Relaxed structures from a DFT study of interstitial Pd in Al2O3 (R-3c)

They can include metastable forms and reference structures, such as a clean host or a free molecule. Learned potentials proposed many of the starting structures, and made any amorphous part.

A periodic cell (Al32O48Pd, charge +2, atomic moments summing to 1.9 μB), relaxed in r2SCAN:
81
Lattice="-4.7595 -8.2436 0 -9.5189 0 0 -4.7595 -2.7479 -8.6638" pbc="T T T"
Al -9.535 -8.263 -8.436
Al -11.923 -4.112 -8.436
Al -7.135 -4.118 -8.436
Al -14.29 -8.244 -8.254
O -8.765 -6.758 -7.657
O -11.004 -5.529 -7.656
O -8.821 -4.202 -7.655
O -8.614 -9.611 -7.572
O -11.176 -8.364 -7.579
O -6.225 -5.488 -7.579
O -13.55 -4.234 -7.571
O -11.193 -2.638 -7.579
O -6.427 -2.646 -7.572
O -13.355 -9.621 -7.542
O -15.949 -8.366 -7.542
O -13.564 -6.746 -7.541
Al -11.92 -6.888 -6.754
Al -7.128 -6.874 -6.756
Al -9.541 -2.729 -6.756
Al -4.771 -2.75 -6.75
Al -9.527 -5.497 -6.612
Al -16.681 -9.61 -6.25
Al -11.913 -9.633 -6.25
Al -14.277 -5.492 -6.25
O -10.432 -6.969 -5.508
O -7.808 -5.543 -5.512
O -10.353 -3.977 -5.504
O -10.28 -9.765 -5.412
O -15.023 -9.723 -5.409
O -12.644 -8.141 -5.409
O -7.886 -8.101 -5.397
O -15.203 -6.872 -5.408
O -12.607 -5.621 -5.396
O -5.462 -4.014 -5.412
O -8.099 -2.772 -5.397
O -12.851 -2.715 -5.412
Al -9.527 -8.344 -4.584
Al -14.29 -8.246 -4.57
Al -11.997 -4.077 -4.584
Al -7.068 -4.072 -4.586
Pd -9.531 -5.497 -4.329
Al -11.993 -6.923 -4.072
Al -7.064 -6.918 -4.073
Al -9.535 -2.651 -4.073
Al -4.772 -2.749 -4.087
O -10.963 -8.223 -3.261
O -6.456 -5.374 -3.262
O -11.176 -2.894 -3.261
O -6.21 -8.28 -3.246
O -13.6 -6.981 -3.247
O -8.709 -7.018 -3.154
O -3.859 -4.123 -3.25
O -6.419 -2.854 -3.249
O -4.039 -1.272 -3.249
O -8.782 -1.229 -3.245
O -11.253 -5.452 -3.147
O -8.631 -4.026 -3.149
Al -4.785 -5.503 -2.409
Al -7.149 -1.362 -2.408
Al -2.381 -1.385 -2.407
Al -9.535 -5.497 -2.047
Al -9.521 -8.266 -1.902
Al -14.29 -8.245 -1.908
Al -11.933 -4.122 -1.903
Al -7.142 -4.106 -1.904
O -7.87 -8.357 -1.079
O -12.635 -8.349 -1.086
O -5.512 -6.76 -1.087
O -12.838 -5.506 -1.079
O -5.498 -4.249 -1.117
O -7.886 -2.631 -1.079
O -3.112 -2.629 -1.116
O -10.448 -1.384 -1.086
O -5.707 -1.374 -1.116
O -10.241 -6.793 -1.004
O -8.058 -5.466 -1.003
O -10.296 -4.236 -1.001
Al -4.772 -2.751 -0.405
Al -11.928 -6.876 -0.223
Al -7.139 -6.883 -0.222
Al -9.527 -2.731 -0.221

A periodic cell (Al32O48Pd, charge +4), relaxed in r2SCAN:
81
Lattice="-4.7595 -8.2436 0 -9.5189 0 0 -4.7595 -2.7479 -8.6638" pbc="T T T"
Al -9.514 -8.267 -8.437
Al -11.92 -4.116 -8.438
Al -7.122 -4.109 -8.437
Al -14.278 -8.246 -8.226
O -8.739 -6.762 -7.665
O -11.007 -5.542 -7.666
O -8.813 -4.19 -7.664
O -8.591 -9.614 -7.579
O -13.547 -4.243 -7.579
O -6.419 -2.635 -7.578
O -13.322 -9.603 -7.542
O -15.931 -8.394 -7.543
O -11.138 -8.334 -7.546
O -13.582 -6.738 -7.543
O -6.252 -5.483 -7.546
O -11.165 -2.675 -7.547
Al -11.95 -6.873 -6.785
Al -7.115 -6.914 -6.784
Al -9.494 -2.708 -6.783
Al -4.759 -2.75 -6.768
Al -9.522 -5.499 -6.678
Al -16.669 -9.623 -6.256
Al -11.889 -9.627 -6.255
Al -14.277 -5.486 -6.256
O -10.329 -6.884 -5.451
O -15.008 -9.751 -5.416
O -10.266 -9.767 -5.412
O -12.611 -8.128 -5.415
O -7.867 -8.09 -5.396
O -15.214 -6.861 -5.415
O -12.588 -5.634 -5.397
O -7.904 -5.511 -5.443
O -10.316 -4.101 -5.448
O -5.448 -4.012 -5.412
O -8.1 -2.772 -5.395
O -12.841 -2.715 -5.413
Al -9.496 -8.379 -4.591
Al -14.279 -8.246 -4.578
Al -12.027 -4.077 -4.591
Al -7.033 -4.036 -4.59
Pd -9.516 -5.498 -4.331
Al -12.004 -6.958 -4.072
Al -7.011 -6.917 -4.073
Al -4.758 -2.749 -4.085
Al -9.541 -2.614 -4.071
O -6.196 -8.279 -3.251
O -10.937 -8.223 -3.268
O -13.589 -6.983 -3.25
O -6.447 -5.36 -3.266
O -11.17 -2.904 -3.268
O -8.77 -1.227 -3.25
O -8.722 -6.895 -3.216
O -11.13 -5.485 -3.219
O -8.708 -4.109 -3.213
O -3.822 -4.134 -3.247
O -6.426 -2.867 -3.248
O -4.029 -1.244 -3.247
Al -4.761 -5.509 -2.407
Al -7.148 -1.368 -2.408
Al -2.368 -1.371 -2.408
Al -9.516 -5.496 -1.986
Al -9.542 -8.287 -1.879
Al -14.279 -8.245 -1.895
Al -11.924 -4.08 -1.879
Al -7.089 -4.122 -1.879
O -12.618 -8.36 -1.084
O -7.872 -8.321 -1.115
O -5.49 -6.752 -1.083
O -12.785 -5.512 -1.117
O -5.455 -4.256 -1.121
O -7.899 -2.662 -1.118
O -3.107 -2.599 -1.121
O -10.447 -1.381 -1.085
O -5.715 -1.392 -1.121
O -10.225 -6.805 -0.999
O -8.031 -5.453 -0.997
O -10.299 -4.233 -0.999
Al -4.759 -2.749 -0.438
Al -11.916 -6.885 -0.226
Al -7.118 -6.879 -0.225
Al -9.523 -2.728 -0.226

A periodic cell (Al32O48Pd), relaxed in r2SCAN:
81
Lattice="-4.7595 -8.2436 0 -9.5189 0 0 -4.7595 -2.7479 -8.6638" pbc="T T T"
Al -14.288 -8.24 -8.421
Al -11.881 -4.123 -8.43
Al -7.126 -4.097 -8.401
Al -9.515 -8.229 -8.319
O -6.221 -5.576 -7.684
O -6.444 -2.538 -7.657
O -13.382 -9.588 -7.572
O -15.936 -8.368 -7.581
O -11.173 -8.318 -7.555
O -13.522 -6.748 -7.613
O -8.784 -6.741 -7.55
O -10.958 -5.481 -7.584
O -13.54 -4.227 -7.633
O -8.773 -4.211 -7.552
O -11.181 -2.641 -7.567
O -8.588 -9.608 -7.541
Al -4.793 -2.726 -6.786
Al -7.137 -6.886 -6.73
Al -11.885 -6.844 -6.726
Al -9.536 -2.717 -6.738
Al -14.284 -5.517 -6.462
Al -11.907 -9.575 -6.274
Al -16.681 -9.618 -6.232
Al -9.523 -5.479 -6.246
O -5.825 -3.922 -5.917
O -15.209 -6.958 -5.483
O -15.044 -9.728 -5.403
O -10.257 -9.709 -5.392
O -12.634 -8.109 -5.404
O -7.89 -8.133 -5.398
O -10.433 -6.858 -5.411
O -12.558 -5.595 -5.449
O -7.876 -5.616 -5.391
O -10.241 -3.994 -5.405
O -12.87 -2.76 -5.394
O -8.123 -2.655 -5.43
Al -7.242 -4.016 -4.709
Al -14.283 -8.256 -4.569
Al -9.536 -8.21 -4.564
Al -11.875 -4.093 -4.541
Pd -5.116 -4.951 -4.303
Al -11.89 -6.863 -4.081
Al -9.529 -2.717 -4.085
Al -7.18 -6.889 -4.047
Al -4.718 -2.619 -4.006
O -8.579 -4.111 -3.284
O -6.415 -2.846 -3.258
O -10.978 -8.244 -3.243
O -6.199 -8.249 -3.244
O -13.504 -7.021 -3.181
O -8.836 -6.969 -3.245
O -11.168 -5.373 -3.242
O -11.112 -2.813 -3.221
O -8.781 -1.261 -3.24
O -4.006 -1.19 -3.222
O -3.679 -3.928 -3.107
O -6.559 -5.629 -2.888
Al -9.515 -5.481 -2.411
Al -7.134 -1.367 -2.404
Al -2.363 -1.353 -2.38
Al -4.739 -5.593 -2.165
Al -14.257 -8.265 -1.912
Al -9.52 -8.219 -1.912
Al -11.868 -4.089 -1.878
Al -7.136 -4.146 -1.925
O -12.607 -8.363 -1.066
O -7.867 -8.327 -1.092
O -10.262 -6.756 -1.074
O -10.228 -4.234 -1.107
O -7.85 -2.64 -1.105
O -10.43 -1.361 -1.08
O -5.665 -1.372 -1.081
O -5.422 -6.805 -0.97
O -12.793 -5.48 -1.025
O -8.105 -5.474 -1.031
O -5.474 -4.238 -1.039
O -3.091 -2.595 -1.045
Al -7.152 -6.846 -0.254
Al -9.506 -2.748 -0.319
Al -11.887 -6.877 -0.215
Al -4.739 -2.735 -0.226

A periodic cell (Al32O48Pd, charge -2), relaxed in r2SCAN:
81
Lattice="-4.7595 -8.2436 0 -9.5189 0 0 -4.7595 -2.7479 -8.6638" pbc="T T T"
Al -14.287 -8.232 -8.422
Al -11.885 -4.128 -8.4
Al -9.522 -8.246 -8.33
Al -7.021 -4.081 -8.198
O -11.184 -10.571 -7.751
O -6.218 -5.813 -7.815
O -13.411 -9.569 -7.567
O -15.932 -8.416 -7.564
O -11.183 -8.232 -7.568
O -13.515 -6.751 -7.589
O -8.798 -6.758 -7.559
O -10.954 -5.467 -7.555
O -13.542 -4.232 -7.613
O -11.181 -2.652 -7.55
O -8.598 -9.627 -7.517
O -8.774 -4.203 -7.534
Al -7.164 -6.947 -6.732
Al -11.901 -6.821 -6.703
Al -4.849 -2.772 -6.702
Al -9.538 -2.708 -6.726
Al -14.374 -5.502 -6.495
O -6.225 -4.038 -6.499
Al -11.914 -9.537 -6.337
Al -16.679 -9.642 -6.215
Al -9.554 -5.503 -6.241
O -15.238 -7.016 -5.468
O -15.034 -9.736 -5.384
O -10.289 -9.741 -5.405
O -7.896 -8.169 -5.389
O -12.637 -8.117 -5.395
O -10.417 -6.902 -5.402
O -7.944 -5.696 -5.421
O -12.493 -5.623 -5.404
O -10.233 -3.999 -5.386
O -12.804 -2.735 -5.373
O -8.121 -2.625 -5.434
Al -7.199 -4.073 -4.967
Al -14.277 -8.267 -4.554
Al -9.528 -8.264 -4.55
Al -11.899 -4.097 -4.516
Pd -5.218 -4.929 -4.421
Al -11.866 -6.853 -4.081
Al -9.499 -2.729 -4.069
Al -7.158 -6.867 -4.036
Al -4.792 -2.718 -3.956
O -8.541 -4.114 -3.307
O -6.195 -8.258 -3.22
O -10.975 -8.226 -3.221
O -13.497 -6.989 -3.197
O -8.821 -6.983 -3.243
O -11.123 -5.382 -3.239
O -11.091 -2.804 -3.188
O -8.783 -1.242 -3.214
O -4.024 -1.229 -3.214
O -6.389 -2.724 -3.062
O -3.64 -4.005 -3.027
O -6.525 -5.677 -2.81
Al -9.479 -5.473 -2.43
Al -7.146 -1.315 -2.348
Al -2.377 -1.349 -2.322
Al -4.68 -5.499 -2.217
Al -7.099 -4.098 -1.996
Al -14.269 -8.226 -1.9
Al -9.514 -8.215 -1.9
Al -11.832 -4.072 -1.836
O -12.613 -8.345 -1.052
O -7.864 -8.287 -1.118
O -10.257 -6.753 -1.065
O -10.182 -4.25 -1.145
O -7.857 -2.624 -1.062
O -5.362 -6.75 -0.992
O -12.754 -5.474 -0.997
O -8.108 -5.436 -1.038
O -5.451 -4.205 -1.036
O -3.078 -2.567 -1.026
O -10.416 -1.336 -1.024
O -5.655 -1.318 -1.005
Al -7.129 -6.793 -0.354
Al -9.501 -2.77 -0.326
Al -11.886 -6.878 -0.189
Al -4.712 -2.712 -0.217

A periodic cell (Al32O48Pd, charge -1, atomic moments summing to 0.8 μB), relaxed in r2SCAN:
81
Lattice="-4.7595 -8.2436 0 -9.5189 0 0 -4.7595 -2.7479 -8.6638" pbc="T T T"
Al -14.285 -8.239 -8.42
Al -11.879 -4.125 -8.42
Al -9.513 -8.237 -8.342
Al -7.082 -4.09 -8.326
O -6.216 -5.667 -7.744
O -6.439 -2.456 -7.71
O -13.391 -9.582 -7.57
O -15.934 -8.383 -7.577
O -11.172 -8.29 -7.566
O -13.516 -6.752 -7.602
O -8.788 -6.749 -7.558
O -10.95 -5.476 -7.571
O -13.533 -4.23 -7.627
O -11.177 -2.644 -7.563
O -8.592 -9.616 -7.536
O -8.761 -4.208 -7.535
Al -4.812 -2.738 -6.75
Al -7.149 -6.907 -6.729
Al -11.884 -6.843 -6.719
Al -9.536 -2.714 -6.731
Al -14.308 -5.514 -6.479
Al -11.907 -9.57 -6.3
Al -16.68 -9.626 -6.227
Al -9.536 -5.491 -6.239
O -5.998 -3.976 -6.157
O -15.221 -6.986 -5.481
O -15.042 -9.73 -5.397
O -10.268 -9.735 -5.396
O -12.632 -8.12 -5.404
O -7.893 -8.15 -5.394
O -10.424 -6.884 -5.41
O -7.913 -5.653 -5.4
O -12.526 -5.618 -5.433
O -10.243 -3.996 -5.398
O -12.841 -2.748 -5.394
O -8.13 -2.64 -5.428
Al -7.232 -4.033 -4.781
Al -14.279 -8.26 -4.563
Al -9.533 -8.243 -4.559
Al -11.896 -4.097 -4.53
Pd -5.176 -4.94 -4.375
Al -11.878 -6.861 -4.084
Al -9.524 -2.719 -4.078
Al -7.176 -6.877 -4.04
Al -4.748 -2.676 -3.953
O -8.571 -4.112 -3.295
O -6.201 -8.251 -3.235
O -10.977 -8.239 -3.234
O -13.494 -7.019 -3.192
O -8.836 -6.98 -3.243
O -11.149 -5.378 -3.243
O -11.103 -2.805 -3.205
O -6.434 -2.784 -3.174
O -8.789 -1.252 -3.229
O -4.014 -1.209 -3.214
O -3.651 -3.955 -3.045
O -6.567 -5.654 -2.848
Al -9.501 -5.48 -2.419
Al -7.148 -1.339 -2.379
Al -2.367 -1.349 -2.355
Al -4.707 -5.531 -2.22
Al -7.121 -4.125 -1.952
Al -14.262 -8.237 -1.911
Al -9.517 -8.218 -1.907
Al -11.845 -4.078 -1.851
O -12.609 -8.354 -1.061
O -7.865 -8.312 -1.099
O -10.259 -6.755 -1.071
O -10.205 -4.239 -1.118
O -7.853 -2.634 -1.083
O -10.419 -1.344 -1.06
O -5.396 -6.77 -0.99
O -12.775 -5.478 -1.016
O -8.11 -5.456 -1.029
O -5.465 -4.217 -1.039
O -3.077 -2.576 -1.025
O -5.658 -1.35 -1.047
Al -7.139 -6.82 -0.298
Al -9.501 -2.752 -0.326
Al -11.886 -6.875 -0.206
Al -4.725 -2.726 -0.219

A periodic cell (Al32O48Pd, charge +1, atomic moments summing to 1 μB), relaxed in r2SCAN:
81
Lattice="-4.7595 -8.2436 0 -9.5189 0 0 -4.7595 -2.7479 -8.6638" pbc="T T T"
Al -14.292 -8.235 -8.425
Al -11.884 -4.11 -8.428
Al -7.155 -4.094 -8.428
Al -9.533 -8.219 -8.274
O -6.244 -5.523 -7.653
O -13.379 -9.584 -7.57
O -15.933 -8.346 -7.572
O -13.54 -6.73 -7.623
O -10.975 -5.479 -7.583
O -13.567 -4.198 -7.649
O -8.789 -4.212 -7.566
O -11.179 -2.628 -7.564
O -6.446 -2.579 -7.622
O -8.594 -9.598 -7.549
O -11.191 -8.325 -7.546
O -8.798 -6.73 -7.545
Al -4.797 -2.705 -6.781
Al -7.154 -6.87 -6.739
Al -11.899 -6.841 -6.729
Al -9.528 -2.721 -6.741
Al -14.313 -5.452 -6.539
Al -11.918 -9.579 -6.255
Al -16.668 -9.608 -6.241
Al -9.521 -5.47 -6.247
O -5.683 -3.883 -5.677
O -15.205 -6.922 -5.459
O -12.56 -5.536 -5.473
O -15.033 -9.725 -5.402
O -10.26 -9.675 -5.413
O -12.644 -8.086 -5.394
O -7.885 -8.119 -5.407
O -10.443 -6.842 -5.401
O -7.856 -5.598 -5.4
O -10.229 -3.987 -5.409
O -12.857 -2.745 -5.41
O -8.101 -2.683 -5.421
Al -9.532 -8.208 -4.567
Al -11.844 -4.051 -4.562
Al -7.212 -4.047 -4.629
Al -14.275 -8.286 -4.544
Pd -4.812 -5.329 -4.266
Al -11.86 -6.891 -4.052
Al -7.207 -6.899 -4.07
Al -9.521 -2.732 -4.087
Al -4.753 -2.621 -4.093
O -8.608 -4.108 -3.261
O -6.395 -2.885 -3.28
O -10.961 -8.263 -3.24
O -6.203 -8.22 -3.245
O -8.832 -6.96 -3.244
O -11.204 -5.358 -3.244
O -3.782 -3.917 -3.154
O -11.143 -2.821 -3.239
O -8.783 -1.294 -3.234
O -4.013 -1.198 -3.25
O -13.433 -7.117 -3.095
O -6.538 -5.461 -3.101
Al -9.534 -5.479 -2.408
Al -7.126 -1.383 -2.408
Al -2.38 -1.347 -2.404
Al -4.739 -5.596 -2.084
Al -14.25 -8.288 -1.891
Al -9.526 -8.228 -1.913
Al -11.892 -4.082 -1.899
Al -7.15 -4.129 -1.917
O -7.875 -8.333 -1.091
O -10.264 -6.749 -1.08
O -8.082 -5.486 -1.062
O -10.247 -4.232 -1.105
O -7.851 -2.639 -1.11
O -3.111 -2.607 -1.064
O -10.451 -1.369 -1.096
O -5.672 -1.382 -1.091
O -12.606 -8.375 -1.043
O -5.471 -6.806 -0.99
O -12.799 -5.465 -1.014
O -5.495 -4.253 -1.032
Al -9.512 -2.745 -0.362
Al -11.89 -6.874 -0.216
Al -7.169 -6.859 -0.228
Al -4.755 -2.733 -0.23

A periodic cell (Al32O48Pd, charge +3, atomic moments summing to 1 μB), relaxed in r2SCAN:
81
Lattice="-4.7595 -8.2436 0 -9.5189 0 0 -4.7595 -2.7479 -8.6638" pbc="T T T"
Al -9.53 -8.268 -8.435
Al -11.921 -4.118 -8.433
Al -7.13 -4.113 -8.44
Al -14.284 -8.238 -8.239
O -8.752 -6.762 -7.669
O -8.817 -4.188 -7.661
O -8.607 -9.617 -7.569
O -11.159 -8.342 -7.554
O -10.994 -5.53 -7.647
O -6.224 -5.485 -7.58
O -13.546 -4.239 -7.576
O -11.178 -2.664 -7.552
O -6.428 -2.638 -7.576
O -13.34 -9.605 -7.54
O -15.942 -8.382 -7.541
O -13.564 -6.741 -7.541
Al -11.93 -6.872 -6.756
Al -7.116 -6.884 -6.775
Al -4.767 -2.754 -6.758
Al -9.513 -2.714 -6.771
Al -9.491 -5.499 -6.643
Al -11.903 -9.625 -6.251
Al -14.271 -5.491 -6.256
Al -16.679 -9.619 -6.249
O -10.368 -6.904 -5.459
O -7.805 -5.537 -5.53
O -10.276 -9.763 -5.411
O -15.016 -9.746 -5.413
O -12.618 -8.13 -5.399
O -7.88 -8.1 -5.399
O -15.194 -6.876 -5.419
O -12.599 -5.627 -5.385
O -10.325 -4.063 -5.438
O -5.45 -4.011 -5.419
O -8.105 -2.774 -5.399
O -12.845 -2.717 -5.404
Al -9.513 -8.361 -4.587
Al -14.284 -8.248 -4.574
Al -12.026 -4.082 -4.558
Al -7.05 -4.068 -4.614
Pd -9.53 -5.498 -4.329
Al -7.036 -6.913 -4.1
Al -4.778 -2.746 -4.085
Al -9.549 -2.633 -4.071
Al -12.012 -6.927 -4.044
O -6.216 -8.277 -3.255
O -10.957 -8.221 -3.258
O -6.464 -5.368 -3.273
O -11.182 -2.895 -3.259
O -6.444 -2.865 -3.259
O -13.612 -6.984 -3.239
O -8.737 -6.931 -3.22
O -8.694 -4.09 -3.199
O -3.868 -4.119 -3.239
O -8.786 -1.231 -3.247
O -4.046 -1.248 -3.245
O -11.257 -5.458 -3.128
Al -4.791 -5.504 -2.402
Al -7.159 -1.369 -2.407
Al -2.383 -1.376 -2.409
Al -9.571 -5.496 -2.016
Al -9.548 -8.281 -1.887
Al -14.295 -8.241 -1.9
Al -11.946 -4.111 -1.884
Al -7.132 -4.123 -1.902
O -12.634 -8.357 -1.082
O -7.883 -8.331 -1.106
O -5.516 -6.756 -1.082
O -12.837 -5.51 -1.079
O -5.498 -4.254 -1.117
O -7.903 -2.653 -1.104
O -3.12 -2.613 -1.118
O -10.456 -1.378 -1.089
O -5.722 -1.389 -1.118
O -10.245 -6.807 -0.997
O -8.068 -5.465 -1.011
O -10.31 -4.233 -0.989
Al -4.777 -2.757 -0.42
Al -11.933 -6.882 -0.217
Al -7.141 -6.877 -0.225
Al -9.532 -2.727 -0.223

A periodic cell (Al32O48Pd, charge +4), relaxed in r2SCAN:
81
Lattice="-4.7595 -8.2436 0 -9.5189 0 0 -4.7595 -2.7479 -8.6638" pbc="T T T"
Al -14.218 -8.223 -8.449
Al -9.502 -8.233 -8.448
Al -11.844 -4.127 -8.445
Al -7.097 -4.113 -8.25
O -8.588 -9.647 -7.683
O -15.908 -8.311 -7.678
O -11.088 -2.625 -7.679
O -13.342 -9.595 -7.556
O -11.132 -8.354 -7.587
O -8.756 -6.783 -7.573
O -13.514 -6.747 -7.587
O -10.925 -5.477 -7.597
O -6.148 -5.477 -7.56
O -8.751 -4.25 -7.554
O -13.476 -4.202 -7.569
O -6.385 -2.614 -7.554
Al -11.851 -6.845 -6.801
Al -7.1 -6.836 -6.812
Al -9.469 -2.768 -6.786
Al -4.741 -2.737 -6.769
Al -16.64 -9.609 -6.665
Al -11.847 -9.629 -6.276
Al -14.213 -5.463 -6.287
Al -9.487 -5.487 -6.273
O -15.135 -9.738 -5.451
O -10.176 -9.736 -5.408
O -7.81 -8.272 -5.419
O -12.485 -8.123 -5.414
O -15.223 -6.791 -5.437
O -10.405 -6.846 -5.435
O -12.599 -5.635 -5.425
O -7.83 -5.619 -5.433
O -10.218 -3.986 -5.409
O -5.421 -3.982 -5.425
O -12.671 -2.67 -5.421
O -8.056 -2.72 -5.411
Al -9.547 -8.203 -4.617
Al -11.868 -4.204 -4.617
Al -7.09 -4.106 -4.59
Pd -14.214 -8.215 -4.514
Al -11.894 -1.386 -4.358
Al -11.797 -6.845 -4.108
Al -7.141 -6.743 -4.096
Al -9.413 -2.836 -4.087
Al -4.791 -2.788 -4.084
O -10.895 -8.253 -3.266
O -6.324 -8.292 -3.295
O -8.748 -7.003 -3.287
O -6.35 -5.359 -3.265
O -11.116 -5.333 -3.271
O -8.533 -4.151 -3.259
O -3.769 -4.093 -3.283
O -6.385 -2.857 -3.259
O -11.136 -2.689 -3.282
O -3.854 -1.32 -3.275
O -13.45 -6.969 -3.201
O -8.762 -1.309 -3.206
Al -9.464 -5.488 -2.415
Al -4.741 -5.442 -2.405
Al -7.041 -1.382 -2.4
Al -2.342 -1.402 -2.033
Al -9.47 -8.211 -1.92
Al -11.865 -4.144 -1.919
Al -7.104 -4.114 -1.912
Al -14.187 -8.238 -1.802
O -12.803 -5.506 -1.151
O -12.536 -8.367 -1.123
O -5.476 -6.766 -1.121
O -10.188 -6.727 -1.141
O -8.021 -5.493 -1.093
O -10.204 -4.195 -1.126
O -5.445 -4.228 -1.093
O -7.823 -2.618 -1.097
O -5.593 -1.379 -1.127
O -7.849 -8.351 -1.029
O -3.045 -2.683 -1.012
O -10.377 -1.335 -1.012
Al -11.836 -6.854 -0.438
Al -7.109 -6.843 -0.234
Al -9.456 -2.754 -0.238
Al -4.727 -2.754 -0.239

A periodic cell (Al32O48Pd, charge +3, atomic moments summing to 1 μB), relaxed in r2SCAN:
81
Lattice="-4.7595 -8.2436 0 -9.5189 0 0 -4.7595 -2.7479 -8.6638" pbc="T T T"
Al -14.299 -8.226 -8.47
Al -11.904 -4.081 -8.463
Al -7.181 -4.089 -8.451
Al -9.547 -8.224 -8.258
O -13.526 -6.732 -7.688
O -6.258 -5.503 -7.674
O -13.582 -4.174 -7.7
O -13.383 -9.568 -7.634
O -8.598 -9.586 -7.554
O -15.926 -8.309 -7.583
O -11.199 -8.348 -7.556
O -8.839 -6.72 -7.574
O -11.031 -5.455 -7.575
O -8.814 -4.208 -7.596
O -11.204 -2.602 -7.609
O -6.44 -2.642 -7.557
Al -11.912 -6.862 -6.774
Al -7.189 -6.854 -6.806
Al -9.551 -2.695 -6.8
Al -4.766 -2.714 -6.783
Al -14.282 -5.477 -6.663
Al -16.689 -9.592 -6.276
Al -11.929 -9.568 -6.282
Al -9.566 -5.454 -6.292
O -7.919 -5.693 -5.455
O -5.359 -4.132 -5.479
O -8.224 -2.529 -5.472
O -15.092 -9.69 -5.434
O -10.273 -9.741 -5.422
O -12.659 -8.057 -5.422
O -7.873 -8.097 -5.431
O -15.106 -6.755 -5.416
O -10.488 -6.831 -5.433
O -12.754 -5.53 -5.419
O -10.245 -3.978 -5.438
O -12.847 -2.734 -5.417
Al -14.297 -8.299 -4.62
Al -9.544 -8.214 -4.596
Al -11.842 -4.054 -4.619
Pd -7.199 -4.078 -4.585
Al -4.764 -5.484 -4.35
Al -11.845 -6.88 -4.095
Al -7.225 -6.913 -4.08
Al -9.565 -2.688 -4.13
Al -4.743 -2.629 -4.099
O -10.983 -8.229 -3.271
O -6.212 -8.209 -3.28
O -8.834 -6.946 -3.268
O -13.561 -6.818 -3.282
O -11.224 -5.344 -3.288
O -3.98 -4.18 -3.287
O -11.229 -2.845 -3.275
O -8.815 -1.192 -3.268
O -4.034 -1.204 -3.267
O -6.245 -5.518 -3.206
O -8.681 -4.052 -3.197
O -6.378 -2.814 -3.231
Al -9.564 -5.493 -2.421
Al -7.166 -1.308 -2.418
Al -2.407 -1.342 -2.427
Al -4.77 -5.486 -2.035
Al -14.319 -8.234 -1.925
Al -9.535 -8.218 -1.923
Al -11.901 -4.093 -1.928
Al -7.17 -4.073 -1.892
O -12.653 -8.291 -1.132
O -7.881 -8.333 -1.102
O -10.276 -6.726 -1.112
O -8.056 -5.482 -1.136
O -10.26 -4.222 -1.139
O -7.88 -2.574 -1.142
O -3.159 -2.627 -1.131
O -10.49 -1.354 -1.144
O -5.705 -1.347 -1.103
O -5.481 -6.779 -0.996
O -12.814 -5.435 -1.024
O -5.547 -4.209 -1.018
Al -9.54 -2.715 -0.447
Al -7.18 -6.856 -0.244
Al -11.904 -6.846 -0.244
Al -4.783 -2.706 -0.246

A periodic cell (Al32O48Pd), relaxed in r2SCAN:
81
Lattice="-4.7595 -8.2436 0 -9.5189 0 0 -4.7595 -2.7479 -8.6638" pbc="T T T"
Al -11.982 -4.128 -8.634
Al -14.297 -8.193 -8.453
Al -9.531 -8.219 -8.41
Al -7.161 -4.094 -8.426
O -15.809 -10.635 -7.835
O -11.057 -5.668 -7.796
O -8.602 -9.605 -7.584
O -13.327 -9.528 -7.613
O -11.161 -8.361 -7.583
O -15.947 -8.268 -7.603
O -13.578 -6.721 -7.587
O -8.799 -6.731 -7.563
O -6.244 -5.464 -7.59
O -13.626 -4.197 -7.633
O -8.806 -4.216 -7.574
O -6.441 -2.614 -7.584
Al -9.442 -2.619 -6.855
Al -11.923 -6.891 -6.764
Al -7.138 -6.835 -6.742
Al -4.795 -2.715 -6.733
Pd -11.335 -3.907 -6.46
Al -11.899 -9.587 -6.264
Al -16.68 -9.544 -6.273
Al -14.316 -5.483 -6.258
Al -9.453 -5.511 -6.178
O -15.023 -9.736 -5.441
O -10.298 -9.688 -5.411
O -12.656 -8.129 -5.425
O -7.893 -8.091 -5.42
O -15.213 -6.871 -5.421
O -10.481 -6.866 -5.438
O -12.712 -5.637 -5.356
O -7.813 -5.598 -5.415
O -5.509 -3.988 -5.422
O -8.088 -2.732 -5.449
O -12.93 -2.622 -5.354
O -10.053 -4.305 -4.921
Al -14.304 -8.241 -4.59
Al -9.541 -8.216 -4.583
Al -7.149 -4.097 -4.567
Al -11.963 -4.158 -4.338
Al -11.943 -6.869 -4.094
Al -7.146 -6.846 -4.095
Al -9.529 -2.767 -4.072
Al -4.792 -2.698 -4.091
O -11.002 -8.217 -3.271
O -6.253 -8.236 -3.262
O -8.813 -6.94 -3.279
O -6.413 -5.37 -3.256
O -6.422 -2.829 -3.273
O -8.826 -1.247 -3.284
O -13.591 -6.976 -3.249
O -8.539 -4.08 -3.173
O -3.891 -4.078 -3.206
O -11.207 -2.84 -3.207
O -4.065 -1.216 -3.235
O -11.285 -5.418 -3.127
Al -7.169 -1.35 -2.498
Al -9.537 -5.457 -2.435
Al -4.793 -5.487 -2.401
Al -2.421 -1.345 -2.401
Al -14.322 -8.224 -1.951
Al -9.55 -8.204 -1.936
Al -7.147 -4.102 -1.919
Al -11.932 -4.093 -1.83
O -7.938 -2.597 -1.151
O -12.661 -8.32 -1.144
O -7.905 -8.321 -1.079
O -10.246 -6.687 -1.139
O -5.508 -6.749 -1.089
O -12.868 -5.459 -1.058
O -8.065 -5.46 -1.08
O -10.267 -4.191 -1.08
O -5.494 -4.235 -1.115
O -3.147 -2.605 -1.063
O -5.715 -1.366 -1.129
O -10.482 -1.344 -1.097
Al -11.916 -6.808 -0.311
Al -7.147 -6.833 -0.256
Al -9.565 -2.716 -0.246
Al -4.8 -2.744 -0.239
